Relaxed structures: IrCoGeSi

Films of IrCoGeSi with (001) faces were cut to different thicknesses. Each has the bulk's composition, and bare surfaces. Indices refer to the conventional cell of the ordered crystal (P21). The in-plane lattice was held at the bulk's, and all atoms relaxed.

The (001) surface of IrCoGeSi (P21), 4.8 Å film, relaxed in PBE (GPAW):
8
Lattice="4.6583 0 0 0 4.7067 0 0 0 16.8797" pbc="T T F"
Ge 4.223 2.82 6.855
Ir 0.458 0.445 7.021
Si 2.746 0.428 7.643
Co 1.889 2.716 7.777
Co 4.218 1.917 9.102
Si 0.417 4.204 9.236
Ir 2.787 4.188 9.859
Ge 1.894 1.813 10.025

The (001) surface of IrCoGeSi (P21), 9.5 Å film, relaxed in PBE (GPAW):
16
Lattice="4.6583 0 0 0 4.7067 0 0 0 21.6456" pbc="T T F"
Si 2.711 1.385 6.346
Ir 0.374 0.917 6.775
Ge 4.155 3.377 7.3
Co 1.854 2.892 8.022
Ge 1.665 0.657 8.827
Co 4.072 1.77 9.098
Ir 3.026 3.924 10.303
Si 0.776 3.034 10.384
Ir 0.696 0.635 11.342
Si 3.105 1.525 11.262
Co 1.743 2.788 12.548
Ge 3.995 3.901 12.819
Co 4.183 1.667 13.624
Ge 1.826 1.182 14.345
Ir 2.703 3.642 14.871
Si 0.382 3.174 15.3

The (001) surface of IrCoGeSi (P21), 14.3 Å film, relaxed in PBE (GPAW):
24
Lattice="4.6583 0 0 0 4.7067 0 0 0 26.4115" pbc="T T F"
Si 2.704 1.378 6.331
Ir 0.363 0.919 6.748
Ge 4.157 3.372 7.292
Co 1.851 2.871 8.002
Ge 1.656 0.636 8.809
Co 4.076 1.771 9.082
Ir 3.001 3.898 10.322
Si 0.765 3.019 10.377
Si 3.061 1.554 11.235
Ir 0.656 0.627 11.348
Co 1.683 2.907 12.674
Ge 3.978 3.733 12.775
Ge 1.649 0.752 13.637
Co 4.012 1.578 13.738
Ir 2.985 3.857 15.063
Si 0.731 2.931 15.176
Si 3.094 1.466 16.035
Ir 0.672 0.587 16.089
Co 1.747 2.714 17.33
Ge 3.985 3.849 17.603
Co 4.18 1.614 18.409
Ge 1.828 1.113 19.119
Ir 2.692 3.566 19.664
Si 0.375 3.107 20.08
